Relaxed structures: YSc7N8

In YSc7N8, one Sc atom in 14 (site 3 of 4) was replaced by Al or Ti. All runs used one cell of 32 atoms, in which the atoms and the lattice relaxed.

YSc7N8 (Pmmm), relaxed in r2SCAN:
{"group": "Pmmm", "cell": {"a": 3.213, "b": 4.563, "c": 12.882}, "sites": [["N", "1b", 0.5, 0, 0], ["N", "1d", 0.5, 0, 0.5], ["N", "2r", 0, 0.5, 0.1222], ["N", "2r", 0, 0.5, 0.3651], ["N", "2s", 0.5, 0, 0.2471], ["Sc", "1f", 0.5, 0.5, 0], ["Sc", "2q", 0, 0, 0.1229], ["Sc", "2q", 0, 0, 0.3691], ["Sc", "2t", 0.5, 0.5, 0.2452], ["Y", "1h", 0.5, 0.5, 0.5]]}

YSc7N8 (Pmmm), relaxed in PBEsol:
{"group": "Pmmm", "cell": {"a": 3.191, "b": 4.529, "c": 12.788}, "sites": [["N", "1b", 0.5, 0, 0], ["N", "1d", 0.5, 0, 0.5], ["N", "2r", 0, 0.5, 0.1222], ["N", "2r", 0, 0.5, 0.3652], ["N", "2s", 0.5, 0, 0.2471], ["Sc", "1f", 0.5, 0.5, 0], ["Sc", "2q", 0, 0, 0.1229], ["Sc", "2q", 0, 0, 0.3692], ["Sc", "2t", 0.5, 0.5, 0.2451], ["Y", "1h", 0.5, 0.5, 0.5]]}

YSc7N8 (Pmmm), relaxed in r2SCAN+D3(BJ):
{"group": "Pmmm", "cell": {"a": 3.201, "b": 4.545, "c": 12.833}, "sites": [["N", "1b", 0.5, 0, 0], ["N", "1d", 0.5, 0, 0.5], ["N", "2r", 0, 0.5, 0.1222], ["N", "2r", 0, 0.5, 0.3651], ["N", "2s", 0.5, 0, 0.2471], ["Sc", "1f", 0.5, 0.5, 0], ["Sc", "2q", 0, 0, 0.1229], ["Sc", "2q", 0, 0, 0.3692], ["Sc", "2t", 0.5, 0.5, 0.2451], ["Y", "1h", 0.5, 0.5, 0.5]]}

YSc7N8 (Pmmm), relaxed in PBE0:
{"group": "Pmmm", "cell": {"a": 3.205, "b": 4.554, "c": 12.851}, "sites": [["N", "1b", 0.5, 0, 0], ["N", "1d", 0.5, 0, 0.5], ["N", "2r", 0, 0.5, 0.1222], ["N", "2r", 0, 0.5, 0.3652], ["N", "2s", 0.5, 0, 0.2472], ["Sc", "1f", 0.5, 0.5, 0], ["Sc", "2q", 0, 0, 0.1229], ["Sc", "2q", 0, 0, 0.3693], ["Sc", "2t", 0.5, 0.5, 0.2453], ["Y", "1h", 0.5, 0.5, 0.5]]}

YSc7N8 (Pmmm), relaxed in HSE06:
{"group": "Pmmm", "cell": {"a": 3.205, "b": 4.554, "c": 12.851}, "sites": [["N", "1b", 0.5, 0, 0], ["N", "1d", 0.5, 0, 0.5], ["N", "2r", 0, 0.5, 0.1222], ["N", "2r", 0, 0.5, 0.3653], ["N", "2s", 0.5, 0, 0.2472], ["Sc", "1f", 0.5, 0.5, 0], ["Sc", "2q", 0, 0, 0.1229], ["Sc", "2q", 0, 0, 0.3693], ["Sc", "2t", 0.5, 0.5, 0.2453], ["Y", "1h", 0.5, 0.5, 0.5]]}

Al substituting for Sc (site 3 of 4) in YSc7N8 (Pmmm), 1 in 14, relaxed in r2SCAN:
32
Lattice="-3.1997 4.5389 0 -3.1997 -4.5389 0 3.1997 0 12.835" pbc="T T T"
Sc -1.6 -2.269 0.004
N -4.796 0 0.024
N -1.604 0 0.024
Sc -1.6 2.269 0.004
N -3.2 -2.26 1.583
Sc -3.2 0 1.589
Sc 0 0 1.598
N -3.2 2.26 1.583
Sc -1.6 -2.269 3.164
N -4.848 0 3.238
N -1.551 0 3.238
Sc -1.6 2.269 3.164
Al 0 0 4.649
N -3.2 -2.328 4.678
N -3.2 2.328 4.678
Sc -3.2 0 4.761
Y -1.6 -2.269 6.387
N -4.799 0 6.398
N -1.6 0 6.398
Y -1.6 2.269 6.387
N 0 -2.267 8.137
Sc -3.2 0 8.076
Sc 0 0 8.068
N 0 2.267 8.137
Sc -1.6 -2.269 9.675
N -1.601 0 9.663
N 1.601 0 9.663
Sc -1.6 2.269 9.675
N 0 -2.271 11.27
Sc -3.2 0 11.253
Sc 0 0 11.251
N 0 2.271 11.27

Al substituting for Sc (site 3 of 4) in YSc7N8 (Pmmm), 1 in 14, relaxed in PBEsol:
32
Lattice="-3.1782 4.5083 0 -3.1782 -4.5083 0 3.1782 0 12.7435" pbc="T T T"
Sc -1.589 -2.254 0.004
N -4.764 0 0.021
N -1.593 0 0.021
Sc -1.589 2.254 0.004
N -3.178 -2.248 1.571
Sc -3.178 0 1.581
Sc 0 0 1.588
N -3.178 2.248 1.571
Sc -1.589 -2.254 3.137
Sc -1.589 2.254 3.137
N -4.809 0 3.207
N -1.548 0 3.207
N -3.178 -2.3 4.646
Al 0 0 4.648
N -3.178 2.3 4.646
Sc -3.178 0 4.719
Y -1.589 -2.254 6.343
N -1.578 0 6.349
N 1.578 0 6.349
Y -1.589 2.254 6.343
Sc -3.178 0 8.019
Sc 0 0 8.015
N 0 -2.254 8.077
N 0 2.254 8.077
Sc -1.589 -2.254 9.609
N -1.59 0 9.593
N 1.59 0 9.593
Sc -1.589 2.254 9.609
N 0 -2.255 11.188
Sc -3.178 0 11.175
Sc 0 0 11.173
N 0 2.255 11.188

Al substituting for Sc (site 3 of 4) in YSc7N8 (Pmmm), 1 in 14, relaxed in r2SCAN+D3(BJ):
32
Lattice="-3.1869 4.522 0 -3.1869 -4.522 0 3.1869 0 12.7827" pbc="T T T"
Sc -1.593 -2.261 0.005
N -4.777 0 0.022
N -1.597 0 0.022
Sc -1.593 2.261 0.005
N -3.187 -2.252 1.576
Sc -3.187 0 1.586
Sc 0 0 1.595
N -3.187 2.252 1.576
Sc -1.593 -2.261 3.151
N -4.827 0 3.223
N -1.547 0 3.223
Sc -1.593 2.261 3.151
Al 0 0 4.648
N -3.187 -2.319 4.659
Sc -3.187 0 4.738
N -3.187 2.319 4.659
Y -1.593 -2.261 6.361
N -1.585 0 6.364
N 1.585 0 6.364
Y -1.593 2.261 6.361
Sc -3.187 0 8.044
Sc 0 0 8.035
N 0 -2.261 8.104
N 0 2.261 8.104
Sc -1.593 -2.261 9.637
N -1.595 0 9.621
N 1.595 0 9.621
Sc -1.593 2.261 9.637
N 0 -2.262 11.224
Sc -3.187 0 11.21
Sc 0 0 11.207
N 0 2.262 11.224

Al substituting for Sc (site 3 of 4) in YSc7N8 (Pmmm), 1 in 14, relaxed in PBE0:
32
Lattice="-3.1909 4.5308 0 -3.1909 -4.5308 0 3.1909 0 12.7984" pbc="T T T"
Sc -1.595 -2.265 0.006
N -4.783 0 0.021
N -1.599 0 0.021
Sc -1.595 2.265 0.006
N -3.191 -2.256 1.579
Sc -3.191 0 1.586
Sc 0 0 1.601
N -3.191 2.256 1.579
Sc -1.595 -2.265 3.159
N -4.831 0 3.225
N -1.55 0 3.225
Sc -1.595 2.265 3.159
N -3.191 -2.316 4.667
Sc -3.191 0 4.747
Al 0 0 4.657
N -3.191 2.316 4.667
Y -1.595 -2.265 6.369
N -1.588 0 6.371
N 1.588 0 6.371
Y -1.595 2.265 6.369
Sc 0 0 8.04
N 0 -2.266 8.112
Sc -3.191 0 8.055
N 0 2.266 8.112
Sc -1.595 -2.265 9.648
N -1.597 0 9.631
N 1.597 0 9.631
Sc -1.595 2.265 9.648
N 0 -2.266 11.237
Sc -3.191 0 11.224
Sc 0 0 11.22
N 0 2.266 11.237

Al substituting for Sc (site 3 of 4) in YSc7N8 (Pmmm), 1 in 14, relaxed in HSE06:
32
Lattice="-3.191 4.5307 0 -3.191 -4.5307 0 3.191 0 12.7978" pbc="T T T"
Sc -1.595 -2.265 0.006
N -4.783 0 0.021
N -1.599 0 0.021
Sc -1.595 2.265 0.006
N -3.191 -2.256 1.579
Sc -3.191 0 1.586
Sc 0 0 1.601
N -3.191 2.256 1.579
Sc -1.595 -2.265 3.159
N -4.832 0 3.225
N -1.55 0 3.225
Sc -1.595 2.265 3.159
N -3.191 -2.316 4.667
Sc -3.191 0 4.746
Al 0 0 4.658
N -3.191 2.316 4.667
Y -1.595 -2.265 6.369
N -1.587 0 6.37
N 1.587 0 6.37
Y -1.595 2.265 6.369
Sc 0 0 8.04
N 0 -2.266 8.111
Sc -3.191 0 8.055
N 0 2.266 8.111
Sc -1.595 -2.265 9.647
N -1.597 0 9.63
N 1.597 0 9.63
Sc -1.595 2.265 9.647
N 0 -2.266 11.236
Sc -3.191 0 11.224
Sc 0 0 11.219
N 0 2.266 11.236

Ti substituting for Sc (site 3 of 4) in YSc7N8 (Pmmm), 1 in 14, relaxed in r2SCAN:
32
Lattice="-3.1987 4.5406 0 -3.1987 -4.5406 0 3.1987 0 12.8289" pbc="T T T"
Sc -1.599 -2.27 0.006
N -4.795 0 0.018
N -1.603 0 0.018
Sc -1.599 2.27 0.006
N -3.199 -2.262 1.588
Sc -3.199 0 1.577
Sc 0 0 1.59
N -3.199 2.262 1.588
Sc -1.599 -2.27 3.154
N -4.845 0 3.236
N -1.552 0 3.236
Sc -1.599 2.27 3.154
N -3.199 -2.349 4.686
Sc -3.199 0 4.75
Ti 0 0 4.729
N -3.199 2.349 4.686
N -1.549 0 6.312
N 1.549 0 6.312
Y -1.599 -2.27 6.409
Y -1.599 2.27 6.409
N 0 -2.277 8.13
Sc -3.199 0 8.113
Sc 0 0 8.082
N 0 2.277 8.13
N -1.602 0 9.637
N 1.602 0 9.637
Sc -1.599 -2.27 9.685
Sc -1.599 2.27 9.685
N 0 -2.27 11.263
Sc -3.199 0 11.262
Sc 0 0 11.254
N 0 2.27 11.263

Ti substituting for Sc (site 3 of 4) in YSc7N8 (Pmmm), 1 in 14, relaxed in PBEsol:
32
Lattice="-3.1761 4.5075 0 -3.1761 -4.5075 0 3.1761 0 12.7373" pbc="T T T"
Sc -1.588 -2.254 0.006
N -4.761 0 0.017
N -1.591 0 0.017
Sc -1.588 2.254 0.006
N -3.176 -2.246 1.578
Sc -3.176 0 1.569
Sc 0 0 1.578
N -3.176 2.246 1.578
Sc -1.588 -2.254 3.13
Sc -1.588 2.254 3.13
N -4.809 0 3.21
N -1.543 0 3.21
N -3.176 -2.33 4.654
Sc -3.176 0 4.714
Ti 0 0 4.7
N -3.176 2.33 4.654
N -1.536 0 6.263
N 1.536 0 6.263
Y -1.588 -2.254 6.364
Y -1.588 2.254 6.364
Sc 0 0 8.026
N 0 -2.26 8.072
Sc -3.176 0 8.052
N 0 2.26 8.072
Sc -1.588 -2.254 9.618
N -1.591 0 9.569
N 1.591 0 9.569
Sc -1.588 2.254 9.618
N 0 -2.254 11.182
Sc -3.176 0 11.181
Sc 0 0 11.174
N 0 2.254 11.182

Ti substituting for Sc (site 3 of 4) in YSc7N8 (Pmmm), 1 in 14, relaxed in r2SCAN+D3(BJ):
32
Lattice="-3.1862 4.5227 0 -3.1862 -4.5227 0 3.1862 0 12.7789" pbc="T T T"
Sc -1.593 -2.261 0.006
N -4.776 0 0.017
N -1.596 0 0.017
Sc -1.593 2.261 0.006
N -3.186 -2.253 1.582
Sc -3.186 0 1.573
Sc 0 0 1.583
N -3.186 2.253 1.582
Sc -1.593 -2.261 3.141
Sc -1.593 2.261 3.141
N -4.825 0 3.222
N -1.547 0 3.222
N -3.186 -2.339 4.667
Sc -3.186 0 4.731
Ti 0 0 4.712
N -3.186 2.339 4.667
N -1.543 0 6.287
N 1.543 0 6.287
Y -1.593 -2.261 6.385
Y -1.593 2.261 6.385
N 0 -2.268 8.099
Sc -3.186 0 8.079
Sc 0 0 8.051
N 0 2.268 8.099
Sc -1.593 -2.261 9.649
N -1.596 0 9.6
N 1.596 0 9.6
Sc -1.593 2.261 9.649
N 0 -2.261 11.219
Sc -3.186 0 11.218
Sc 0 0 11.21
N 0 2.261 11.219

Ti substituting for Sc (site 3 of 4) in YSc7N8 (Pmmm), 1 in 14, relaxed in HSE06:
32
Lattice="-3.1897 4.5294 0 -3.1897 -4.5294 0 3.1897 0 12.7939" pbc="T T T"
Sc -1.595 -2.265 0.006
N -4.781 0 0.019
N -1.598 0 0.019
Sc -1.595 2.265 0.006
N -3.19 -2.256 1.585
Sc -3.19 0 1.573
Sc 0 0 1.588
N -3.19 2.256 1.585
Sc -1.595 -2.265 3.148
Sc -1.595 2.265 3.148
N -4.833 0 3.233
N -1.546 0 3.233
N -3.19 -2.35 4.674
Sc -3.19 0 4.738
Ti 0 0 4.722
N -3.19 2.35 4.674
N -1.539 0 6.287
N 1.539 0 6.287
Y -1.595 -2.265 6.391
Y -1.595 2.265 6.391
N 0 -2.272 8.107
Sc -3.19 0 8.09
Sc 0 0 8.056
N 0 2.272 8.107
N -1.598 0 9.609
N 1.598 0 9.609
Sc -1.595 -2.265 9.657
Sc -1.595 2.265 9.657
N 0 -2.265 11.232
Sc -3.19 0 11.231
Sc 0 0 11.221
N 0 2.265 11.232
